Crystal record: Pb2ZnF6 (Immm)

This crystal was modelled from Ca2MgF6 (Immm; itself made from CaF2 by substitution) by replacing Mg by Zn, then replacing Ca by Sn, then replacing Sn by Pb.

How was it computed?
Structure relaxed by rev-vdW-DF2 in the program VASP. Also run on that structure: the hybrid HSE06@PBE (GPAW) and GLLB-SC (GPAW).

Computing times, on virtual CPUs of a shared server
Method | k-points | One run
rev-vdW-DF2 (VASP) | 6×6×6 | not given
GLLB-SC (GPAW) | 6×6×6 | 4 min on 2 CPUs
HSE06@PBE (GPAW) | 4×4×4 | 7.1 min on 6 CPUs
One run is the wall time to compute the 9-atom cell from scratch, at fixed geometry with those k-points, plus any analysis of its bands, orbitals and charges, which differs between methods.

A machine-learned potential finds that this structure, once disturbed, distorts and gains at least 26 meV per atom. The HSE06@PBE k-mesh misses a band edge, which was reached by a step of 0.20 eV along the rev-vdW-DF2 bands. Spin-orbit coupling is left out of the properties listed below, though the crystal holds Pb. In rev-vdW-DF2, the conduction edge lies off the points of symmetry and was only roughly located, which at times puts the electron mass 10% or more off.

Where are the atoms?
The crystal is orthorhombic (Immm). Its primitive cell in extended XYZ format, in Å:
9
Lattice="-4.2008 0 0 0 5.5514 0 2.1004 -2.7757 -5.8599" pbc="T T T"
F 0 -1.319 -4.23
F 0 1.319 -4.23
F -2.1 1.456 -1.63
F -2.1 4.095 -1.63
F 0 4.051 0
F 0 1.501 0
Zn -2.1 2.776 0
Pb -2.1 2.776 -3.989
Pb 0 0 -1.871

What does the calculation predict?
Property | Method and value
Band gap (eV) | rev-vdW-DF2 gives 3.88, HSE06@PBE gives 5.30, GLLB-SC gives 6.62
Formation energy (eV/atom) | rev-vdW-DF2 gives −2.366
Volume per atom (Å³) | rev-vdW-DF2 gives 15.18
Harmonic-mean electron mass (m_e) | rev-vdW-DF2 gives 0.627, GLLB-SC gives 0.700

In rev-vdW-DF2 the gap is indirect; the valence edge is mainly F p and Pb s.

What is known of its stability?
At 0 K, local-orbital LDA in the program SIESTA finds it unstable, with imaginary vibration at the zone centre (down to 78i cm⁻¹).